Crystal record: TiPtAl2 (P4/mmm)

TiPtAl2 was derived from TiNiAl2 (P4/mmm) by replacing Ni by Pt.

r2SCAN: meta-GGA DFT (our DFT code), gave the structure
PBEsol: plane-wave DFT (our DFT code), relaxed for itself

Computing times, on virtual CPUs of a shared AMD EPYC server
Method | k-points | One run
r2SCAN (our DFT code) | 13×13×6 | 25 s on 1 CPU
PBEsol (our DFT code) | 13×13×6 | 20 s on 1 CPU
LAK (VASP) | 13×13×6 | not given
TM (VASP) | 13×13×6 | not given
HSE06 (our DFT code) | 11×11×5 | 44 s on 2 CPUs
HSEsol (our DFT code) | 11×11×5 | 39 s on 2 CPUs
RPA@r2SCAN (VASP) | n/a | not given
PBEsol+DMFT (w2dynamics) | 20×20×8 | not given
One run is the wall time to compute the 4-atom cell from scratch, at fixed geometry with those k-points, plus any analysis of its bands, orbitals and charges, which differs between methods. The RPA's time for a cell covers about twenty starts of its program, on the primitive cell and several k-meshes, which count as one run. DMFT's k-points and times are for primitive cells, which can have fewer atoms, and one run covers its bands and all the iterations of its loop.

The plasma energy is the unscreened one, from the bands' slopes on the Fermi surface, which was sampled on a fine grid of its own, and not on the k-mesh. It is not the plasmon's energy, which is shifted by transitions between bands. Among metals that have been measured, Drude fits to optical data mostly come within 10% of such values for simple and noble metals. They are up to about 40% lower for transition metals and their compounds, and lower still for strongly correlated ones. The mean over directions is a root mean square. Spin-orbit coupling can matter with Pt: in tests on metals with 5d elements, it lowered the plasma energy by 5% typically and 17% at most. The resistivity is only the part that phonons cause in a perfect, ordered crystal, by the Boltzmann equation with harmonic phonons and no thermal expansion. In tests, half of 74 compounds measured 1.1 to 2 times r2SCAN's value, or 1.2 to 2.1 times PBEsol's, in part from their defects. A quarter measured more, carbides often several times as much, and a few about a third less than was computed. Spin-orbit coupling is left out, and can matter with Pt: in tests with Ta, W, Re, Ir and Pt, leaving it out put the resistivity 4 to 36% low. The mean over directions is the inverse of the mean conductivity, and is near a polycrystal's value.

data_TiPtAl2
_symmetry_space_group_name_H-M 'P4/mmm'
_symmetry_Int_Tables_number 123
_cell_length_a 2.908
_cell_length_b 2.908
_cell_length_c 7.201
_cell_angle_alpha 90
_cell_angle_beta 90
_cell_angle_gamma 90
loop_
_atom_site_label
_atom_site_fract_x
_atom_site_fract_y
_atom_site_fract_z
Al1 0.5 0.5 0.2685
Ti1 0 0 0
Pt1 0 0 0.5

Property | Method and value
Formation energy (eV/atom) | r2SCAN gives −0.759, PBEsol gives −0.711
Volume per atom (Å³) | r2SCAN gives 15.22, PBEsol gives 15.04
Resistivity from phonons at 300 K (mean over directions), in μΩ cm | r2SCAN gives 22.0, PBEsol gives 23.5
Drude plasma energy (mean over directions), in eV | r2SCAN gives 3.73, PBEsol gives 3.45

It has no band gap in r2SCAN, and the states at the Fermi level are mainly Ti d and Al p. It has none in HSE06 or HSEsol either. With a finer grid through the Fermi surface, r2SCAN gives a Drude plasma energy (mean over directions) of 3.64 eV. The force field EAM has no result, as it relaxes the parent to another structure. Dynamical mean-field theory (PBEsol+DMFT in w2dynamics; U = 3.7 eV and J = 0.57 eV on Ti d) describes the paramagnet at 600 K. Such results depend on U and J. The paramagnet is a Fermi liquid. It has a mass enhancement of 1.1 and no large unscreened d moment.

At 0 K, r2SCAN finds no imaginary vibration in a supercell of 200 atoms. The RPA's numerical error is about 5 meV per atom in a crystal with a clear gap and 15 in one without, or at times three times that, so it doesn't resolve smaller differences. In RPA@r2SCAN (VASP), at the r2SCAN geometry, this crystal's formation energy from the elements is −0.715 eV/atom.